Computed properties of In4Al3N7 (I-4m2)

The starting structure is that of InN (F-43m), with 3/7 of the In replaced by Al in one ordered arrangement.

We optimised the atoms and lattice with plane-wave r2SCAN in our DFT code, keeping the symmetry. For comparison we relaxed it with PBEsol (our DFT code), the machine-learned potential PET-OMat-S and the hybrid HSE06 (our DFT code).

Computing times, on virtual CPUs of a shared AMD EPYC server
Method | k-points | One run
r2SCAN (our DFT code) | 7×7×7 | 84 s on 1 CPU
r2SCAN (VASP) | 7×7×7 | not given
PBEsol (our DFT code) | 7×7×7 | 60 s on 1 CPU
SCAN+rVV10 (VASP) | 7×7×7 | not given
r2SCAN+rVV10 (our DFT code) | 7×7×7 | 71 s on 1 CPU
HSE06 (our DFT code) | 4×4×4 | 99 s on 2 CPUs
PET-OMat-S | n/a | under 1 s on 1 CPU
One run is the wall time to compute the 14-atom cell from scratch, at fixed geometry with those k-points, plus any analysis of its bands, orbitals and charges, which differs between methods. Semilocal runs correct the energies, forces and stresses of HSE06 (our DFT code) for a coarse k-mesh, and a single run's time leaves them out.

The hardness isn't simulated, but is estimated as 0.151 times the shear modulus, by Teter's empirical rule. In tests on known covalent crystals, that was typically within 20% of the measured hardness, and at times 50% off. It leaves out the hardening of real samples by alloying, dopants and other defects.

data_In4Al3N7
_symmetry_space_group_name_H-M 'I-4m2'
_symmetry_Int_Tables_number 119
_cell_length_a 3.324
_cell_length_b 3.324
_cell_length_c 33.338
_cell_angle_alpha 90
_cell_angle_beta 90
_cell_angle_gamma 90
loop_
_atom_site_label
_atom_site_fract_x
_atom_site_fract_y
_atom_site_fract_z
N1 0.5 0 0.1107
N2 0 0.5 0.0292
N3 0 0.5 0.1691
N4 0.5 0 0.25
Al1 0 0 0.1399
Al2 0 0 0
In1 0 0 0.2902
In2 0 0 0.4301

Al has 4 N at 1.93 Å; In has 4 N at 2.13 to 2.15 Å.

Property | Method and value
Formation energy (eV/atom) | r2SCAN gives −0.675, PBEsol gives −0.560, PET-OMat-S gives −0.534, HSE06 gives −0.523
Bulk modulus (GPa) | PBEsol gives 161, PET-OMat-S gives 147
Vickers hardness estimate (GPa) | PBEsol gives 11.1, PET-OMat-S gives 11.7
Shear modulus (GPa) | PBEsol gives 74, PET-OMat-S gives 77

At 0 K, PBEsol finds no imaginary vibration at the zone centre.